Relaxed structures: InAl3Sb2P2

A uniaxial stress strained InAl3Sb2P2 along [1-100]. Positive strain is tensile. The atoms and the rest of the lattice relaxed, so that the only stress is the imposed one.

InAl3Sb2P2 (P3m1), relaxed in HSE06 (our DFT code):
{"group": "P3m1", "cell": {"a": 4.179, "c": 13.759}, "sites": [["Al", "1a", 0, 0, 0.5098], ["Al", "1c", "2/3", "1/3", 0.2433], ["Al", "1c", "2/3", "1/3", 0.7312], ["In", "1a", 0, 0, 0.0087], ["P", "1c", "2/3", "1/3", 0.071], ["P", "1c", "2/3", "1/3", 0.558], ["Sb", "1a", 0, 0, 0.316], ["Sb", "1a", 0, 0, 0.8038]]}

InAl3Sb2P2 (P3m1), relaxed in LDA (VASP):
{"group": "P3m1", "cell": {"a": 4.146, "c": 13.658}, "sites": [["Al", "1a", 0, 0, 0.5103], ["Al", "1c", "2/3", "1/3", 0.2428], ["Al", "1c", "2/3", "1/3", 0.7314], ["In", "1a", 0, 0, 0.0084], ["P", "1c", "2/3", "1/3", 0.0701], ["P", "1c", "2/3", "1/3", 0.5579], ["Sb", "1a", 0, 0, 0.3163], ["Sb", "1a", 0, 0, 0.8047]]}

InAl3Sb2P2 (P3m1), relaxed in revTPSS (VASP):
{"group": "P3m1", "cell": {"a": 4.186, "c": 13.777}, "sites": [["Al", "1a", 0, 0, 0.5103], ["Al", "1c", "2/3", "1/3", 0.2434], ["Al", "1c", "2/3", "1/3", 0.7307], ["In", "1a", 0, 0, 0.0083], ["P", "1c", "2/3", "1/3", 0.0713], ["P", "1c", "2/3", "1/3", 0.5577], ["Sb", "1a", 0, 0, 0.3164], ["Sb", "1a", 0, 0, 0.8037]]}

InAl3Sb2P2 (P3m1), +0.5% uniaxial strain along [1-100], relaxed in HSE06 (our DFT code):
{"group": "Cm", "cell": {"a": 7.275, "b": 4.173, "c": 13.748, "beta": 90.01}, "sites": [["Al", "2a", 0.3333, 0, 0.2434], ["Al", "2a", 0.3335, 0, 0.7314], ["Al", "2a", 0.4996, 0.5, 0.5098], ["In", "2a", 0.4999, 0.5, 0.0088], ["P", "2a", 0.3325, 0, 0.0709], ["P", "2a", 0.3326, 0, 0.558], ["Sb", "2a", 0.0009, 0, 0.3159], ["Sb", "2a", 0.001, 0, 0.8037]]}

InAl3Sb2P2 (P3m1), +0.5% uniaxial strain along [1-100], relaxed in PBEsol (our DFT code):
{"group": "Cm", "cell": {"a": 7.257, "b": 4.162, "c": 13.715, "beta": 90.01}, "sites": [["Al", "2a", 0.3334, 0, 0.2433], ["Al", "2a", 0.3335, 0, 0.7312], ["Al", "2a", 0.4996, 0.5, 0.5103], ["In", "2a", 0.4998, 0.5, 0.0087], ["P", "2a", 0.3324, 0, 0.0705], ["P", "2a", 0.3326, 0, 0.5576], ["Sb", "2a", 0.0009, 0, 0.3162], ["Sb", "2a", 0.0011, 0, 0.804]]}

InAl3Sb2P2 (P3m1), +0.5% uniaxial strain along [1-100], relaxed in r2SCAN (our DFT code):
{"group": "Cm", "cell": {"a": 7.281, "b": 4.176, "c": 13.775, "beta": 90.01}, "sites": [["Al", "2a", 0.3333, 0, 0.2433], ["Al", "2a", 0.3335, 0, 0.7314], ["Al", "2a", 0.4996, 0.5, 0.5096], ["In", "2a", 0.4999, 0.5, 0.0086], ["P", "2a", 0.3324, 0, 0.0711], ["P", "2a", 0.3326, 0, 0.5581], ["Sb", "2a", 0.0009, 0, 0.3159], ["Sb", "2a", 0.001, 0, 0.8038]]}

InAl3Sb2P2 (P3m1), +0.5% uniaxial strain along [1-100], relaxed in revTPSS (VASP):
{"group": "Cm", "cell": {"a": 7.286, "b": 4.179, "c": 13.766, "beta": 90.01}, "sites": [["Al", "2a", 0.3334, 0, 0.2435], ["Al", "2a", 0.3336, 0, 0.7309], ["Al", "2a", 0.4995, 0.5, 0.5103], ["In", "2a", 0.4998, 0.5, 0.0084], ["P", "2a", 0.3323, 0, 0.0712], ["P", "2a", 0.3325, 0, 0.5576], ["Sb", "2a", 0.001, 0, 0.3163], ["Sb", "2a", 0.0012, 0, 0.8036]]}

InAl3Sb2P2 (P3m1), +1% uniaxial strain along [1-100], relaxed in HSE06 (our DFT code):
{"group": "Cm", "cell": {"a": 7.311, "b": 4.166, "c": 13.737, "beta": 90.02}, "sites": [["Al", "2a", 0.3333, 0, 0.2435], ["Al", "2a", 0.3337, 0, 0.7315], ["Al", "2a", 0.4993, 0.5, 0.5099], ["In", "2a", 0.4998, 0.5, 0.0089], ["P", "2a", 0.3316, 0, 0.0708], ["P", "2a", 0.332, 0, 0.5579], ["Sb", "2a", 0.0017, 0, 0.3158], ["Sb", "2a", 0.002, 0, 0.8036]]}

InAl3Sb2P2 (P3m1), +1% uniaxial strain along [1-100], relaxed in PBEsol (our DFT code):
{"group": "Cm", "cell": {"a": 7.293, "b": 4.155, "c": 13.703, "beta": 90.02}, "sites": [["Al", "2a", 0.3334, 0, 0.2434], ["Al", "2a", 0.3337, 0, 0.7314], ["Al", "2a", 0.4992, 0.5, 0.5103], ["In", "2a", 0.4997, 0.5, 0.0088], ["P", "2a", 0.3315, 0, 0.0704], ["P", "2a", 0.3318, 0, 0.5575], ["Sb", "2a", 0.0018, 0, 0.3161], ["Sb", "2a", 0.0022, 0, 0.8039]]}

InAl3Sb2P2 (P3m1), +1% uniaxial strain along [1-100], relaxed in r2SCAN (our DFT code):
{"group": "Cm", "cell": {"a": 7.317, "b": 4.169, "c": 13.764, "beta": 90.02}, "sites": [["Al", "2a", 0.3333, 0, 0.2434], ["Al", "2a", 0.3337, 0, 0.7315], ["Al", "2a", 0.4992, 0.5, 0.5096], ["In", "2a", 0.4997, 0.5, 0.0087], ["P", "2a", 0.3316, 0, 0.0711], ["P", "2a", 0.332, 0, 0.5581], ["Sb", "2a", 0.0017, 0, 0.3158], ["Sb", "2a", 0.0021, 0, 0.8037]]}

InAl3Sb2P2 (P3m1), +1% uniaxial strain along [1-100], relaxed in revTPSS (VASP):
{"group": "Cm", "cell": {"a": 7.323, "b": 4.172, "c": 13.754, "beta": 90.02}, "sites": [["Al", "2a", 0.3335, 0, 0.2435], ["Al", "2a", 0.3339, 0, 0.731], ["Al", "2a", 0.499, 0.5, 0.5104], ["In", "2a", 0.4996, 0.5, 0.0085], ["P", "2a", 0.3313, 0, 0.0711], ["P", "2a", 0.3317, 0, 0.5576], ["Sb", "2a", 0.002, 0, 0.3162], ["Sb", "2a", 0.0024, 0, 0.8035]]}

InAl3Sb2P2 (P3m1), +1.5% uniaxial strain along [1-100], relaxed in HSE06 (our DFT code):
{"group": "Cm", "cell": {"a": 7.348, "b": 4.16, "c": 13.726, "beta": 90.02}, "sites": [["Al", "2a", 0.3333, 0, 0.2436], ["Al", "2a", 0.3339, 0, 0.7316], ["Al", "2a", 0.4989, 0.5, 0.5099], ["In", "2a", 0.4997, 0.5, 0.009], ["P", "2a", 0.3308, 0, 0.0707], ["P", "2a", 0.3313, 0, 0.5579], ["Sb", "2a", 0.0025, 0, 0.3156], ["Sb", "2a", 0.003, 0, 0.8035]]}

InAl3Sb2P2 (P3m1), +1.5% uniaxial strain along [1-100], relaxed in PBEsol (our DFT code):
{"group": "Cm", "cell": {"a": 7.329, "b": 4.148, "c": 13.691, "beta": 90.03}, "sites": [["Al", "2a", 0.3333, 0, 0.2435], ["Al", "2a", 0.3339, 0, 0.7314], ["Al", "2a", 0.4988, 0.5, 0.5105], ["In", "2a", 0.4996, 0.5, 0.0089], ["P", "2a", 0.3306, 0, 0.0703], ["P", "2a", 0.3311, 0, 0.5574], ["Sb", "2a", 0.0027, 0, 0.316], ["Sb", "2a", 0.0032, 0, 0.8038]]}

InAl3Sb2P2 (P3m1), +1.5% uniaxial strain along [1-100], relaxed in r2SCAN (our DFT code):
{"group": "Cm", "cell": {"a": 7.353, "b": 4.163, "c": 13.753, "beta": 90.02}, "sites": [["Al", "2a", 0.3333, 0, 0.2435], ["Al", "2a", 0.3339, 0, 0.7316], ["Al", "2a", 0.4988, 0.5, 0.5097], ["In", "2a", 0.4996, 0.5, 0.0088], ["P", "2a", 0.3308, 0, 0.071], ["P", "2a", 0.3313, 0, 0.558], ["Sb", "2a", 0.0025, 0, 0.3156], ["Sb", "2a", 0.0031, 0, 0.8036]]}

InAl3Sb2P2 (P3m1), +1.5% uniaxial strain along [1-100], relaxed in LDA (VASP):
{"group": "Cm", "cell": {"a": 7.289, "b": 4.125, "c": 13.623, "beta": 90.03}, "sites": [["Al", "2a", 0.3332, 0, 0.243], ["Al", "2a", 0.3338, 0, 0.7317], ["Al", "2a", 0.499, 0.5, 0.5106], ["In", "2a", 0.4996, 0.5, 0.0087], ["P", "2a", 0.3307, 0, 0.0698], ["P", "2a", 0.3311, 0, 0.5577], ["Sb", "2a", 0.0027, 0, 0.316], ["Sb", "2a", 0.0032, 0, 0.8043]]}

InAl3Sb2P2 (P3m1), +1.5% uniaxial strain along [1-100], relaxed in revTPSS (VASP):
{"group": "Cm", "cell": {"a": 7.359, "b": 4.165, "c": 13.742, "beta": 90.03}, "sites": [["Al", "2a", 0.3335, 0, 0.2436], ["Al", "2a", 0.3342, 0, 0.7311], ["Al", "2a", 0.4985, 0.5, 0.5104], ["In", "2a", 0.4994, 0.5, 0.0086], ["P", "2a", 0.3304, 0, 0.071], ["P", "2a", 0.3309, 0, 0.5575], ["Sb", "2a", 0.0029, 0, 0.316], ["Sb", "2a", 0.0035, 0, 0.8034]]}

InAl3Sb2P2 (P3m1), +1.5% uniaxial strain along [1-100], other dimensions held, relaxed in HSE06 (our DFT code):
{"group": "Cm", "cell": {"a": 7.348, "b": 4.179, "c": 13.759, "beta": 90.0}, "sites": [["Al", "2a", 0.3333, 0, 0.7564], ["Al", "2a", 0.3337, 0, 0.2684], ["Al", "2a", 0.4992, 0.5, 0.4902], ["In", "2a", 0.4998, 0.5, 0.991], ["P", "2a", 0.3315, 0, 0.9293], ["P", "2a", 0.3319, 0, 0.442], ["Sb", "2a", 0.0018, 0, 0.6845], ["Sb", "2a", 0.0022, 0, 0.1965]]}

InAl3Sb2P2 (P3m1), +1.5% uniaxial strain along [1-100], other dimensions held, relaxed in PBEsol (our DFT code):
{"group": "Cm", "cell": {"a": 7.329, "b": 4.169, "c": 13.726, "beta": 90.0}, "sites": [["Al", "2a", 0.3333, 0, 0.7565], ["Al", "2a", 0.3337, 0, 0.2685], ["Al", "2a", 0.4992, 0.5, 0.4897], ["In", "2a", 0.4997, 0.5, 0.9911], ["P", "2a", 0.3313, 0, 0.9296], ["P", "2a", 0.3317, 0, 0.4424], ["Sb", "2a", 0.0019, 0, 0.6841], ["Sb", "2a", 0.0023, 0, 0.1963]]}

InAl3Sb2P2 (P3m1), +1.5% uniaxial strain along [1-100], other dimensions held, relaxed in r2SCAN (our DFT code):
{"group": "Cm", "cell": {"a": 7.353, "b": 4.183, "c": 13.785, "beta": 90.0}, "sites": [["Al", "2a", 0.3333, 0, 0.7565], ["Al", "2a", 0.3338, 0, 0.2684], ["Al", "2a", 0.4991, 0.5, 0.4904], ["In", "2a", 0.4998, 0.5, 0.9911], ["P", "2a", 0.3314, 0, 0.929], ["P", "2a", 0.3319, 0, 0.4419], ["Sb", "2a", 0.0018, 0, 0.6845], ["Sb", "2a", 0.0023, 0, 0.1965]]}

InAl3Sb2P2 (P3m1), +1.5% uniaxial strain along [1-100], other dimensions held, relaxed in revTPSS (VASP):
{"group": "Cm", "cell": {"a": 7.359, "b": 4.186, "c": 13.777, "beta": 90.0}, "sites": [["Al", "2a", 0.3335, 0, 0.7564], ["Al", "2a", 0.3339, 0, 0.2689], ["Al", "2a", 0.4989, 0.5, 0.4897], ["In", "2a", 0.4997, 0.5, 0.9913], ["P", "2a", 0.3313, 0, 0.9289], ["P", "2a", 0.3316, 0, 0.4423], ["Sb", "2a", 0.0021, 0, 0.6841], ["Sb", "2a", 0.0025, 0, 0.1967]]}
